Relaxed structures: LaMn2Ge2

In LaMn2Ge2, one Ge atom in 10 was replaced by Al, As or In. All runs used one cell of 25 atoms, in which the atoms and the lattice relaxed.

LaMn2Ge2 (I4/mmm), spin-polarized, relaxed in PBEsol:
{"group": "I4/mmm", "cell": {"a": 4.001, "c": 10.912}, "sites": [["Ge", "4e", 0, 0, 0.373], ["La", "2a", 0, 0, 0], ["Mn", "4d", 0, 0.5, 0.25]]}

Al substituting for Ge in LaMn2Ge2 (I4/mmm), 1 in 10, spin-polarized, relaxed in PBEsol:
{"group": "I4", "cell": {"a": 8.969, "c": 10.926}, "sites": [["Al", "2a", 0, 0, 0.6261], ["Ge", "2a", 0, 0, 0.379], ["Ge", "8c", 0.1007, 0.2996, 0.1271], ["Ge", "8c", 0.1018, 0.3015, 0.8716], ["La", "2a", 0, 0, 0.9968], ["La", "8c", 0.1008, 0.3023, 0.5], ["Mn", "4b", 0, 0.5, 0.2493], ["Mn", "8c", 0.0979, 0.8026, 0.2498], ["Mn", "8c", 0.1006, 0.7977, 0.7513]]}

As substituting for Ge in LaMn2Ge2 (I4/mmm), 1 in 10, spin-polarized, relaxed in PBEsol:
{"group": "I4", "cell": {"a": 8.924, "c": 10.935}, "sites": [["As", "2a", 0, 0, 0.6298], ["Ge", "2a", 0, 0, 0.3643], ["Ge", "8c", 0.0987, 0.2996, 0.8746], ["Ge", "8c", 0.0997, 0.3008, 0.1267], ["La", "2a", 0, 0, 0.0021], ["La", "8c", 0.0995, 0.298, 0.4998], ["Mn", "4b", 0, 0.5, 0.2504], ["Mn", "8c", 0.1, 0.8008, 0.7506], ["Mn", "8c", 0.1022, 0.797, 0.2491]]}

In substituting for Ge in LaMn2Ge2 (I4/mmm), 1 in 10, spin-polarized, relaxed in PBEsol:
{"group": "I4", "cell": {"a": 9.009, "c": 11.007}, "sites": [["Ge", "2a", 0, 0, 0.369], ["Ge", "8c", 0.0983, 0.2995, 0.1254], ["Ge", "8c", 0.1015, 0.3031, 0.8734], ["In", "2a", 0, 0, 0.6264], ["La", "2a", 0, 0, 0.9962], ["La", "8c", 0.1017, 0.3035, 0.4985], ["Mn", "4b", 0, 0.5, 0.2493], ["Mn", "8c", 0.1001, 0.7997, 0.2483], ["Mn", "8c", 0.1063, 0.7873, 0.7569]]}
